Computed properties of La5LuO9 (R3)

La5LuO9 was built from La5YO9 (R3; itself made from La2O3 by substitution) by replacing Y by Lu.

How was it computed?
PBEsol: plane-wave DFT (VASP), gave the structure
HSE06: hybrid DFT (VASP), at the PBEsol geometry
MACE-MPA-0: machine-learned potential, relaxed for itself
rSCAN: meta-GGA DFT (VASP), at the PBEsol geometry

Computing times, on virtual CPUs of a shared server
Method | k-points | One run
PBEsol (VASP) | 5×5×5 | 4.3 min on 4 CPUs
rSCAN (VASP) | 5×5×5 | 6.6 min on 6 CPUs
HSE06 (VASP) | 3×3×3 | 8.7 min on 16 CPUs
MACE-MPA-0 | n/a | under 1 s on 1 CPU
One run is the wall time to compute the 15-atom cell from scratch, at fixed geometry with those k-points, plus any analysis of its bands, orbitals and charges, which differs between methods.

In rSCAN, the conduction edge lies off the points of symmetry and was only roughly located, which at times puts the electron mass 10% or more off.

Where are the atoms?
data_La5LuO9
_symmetry_space_group_name_H-M 'R3'
_symmetry_Int_Tables_number 146
_cell_length_a 6.673
_cell_length_b 6.673
_cell_length_c 17.962
_cell_angle_alpha 90
_cell_angle_beta 90
_cell_angle_gamma 120
loop_
_atom_site_label
_atom_site_fract_x
_atom_site_fract_y
_atom_site_fract_z
O1 0 0 0.8821
O2 0.3328 0.3484 0.1155
O3 0.0025 0.3264 0.3326
O4 0 0 0.2112
O5 0 0 0.5468
Lu1 0 0 0.4232
La1 0 0 0.75
La2 0.3282 0.3308 0.2538
La3 0 0 0.0807

La has 7 O at 2.33 to 2.70 Å; Lu has 7 O at 2.17 to 2.71 Å.

What is known of its stability?
At 0 K, MACE-MPA-0 finds it unstable against strain.

What does the calculation predict?
Band gap (eV): PBEsol gives 3.87, HSE06 gives 5.44, rSCAN gives 4.34
Formation energy (eV/atom): PBEsol gives −3.510, MACE-MPA-0 gives −3.603
Volume per atom (Å³): PBEsol gives 15.39, MACE-MPA-0 gives 15.95
Harmonic-mean electron mass (m_e): rSCAN gives 1.229

In PBEsol the gap is nearly direct; the valence edge is mainly O p.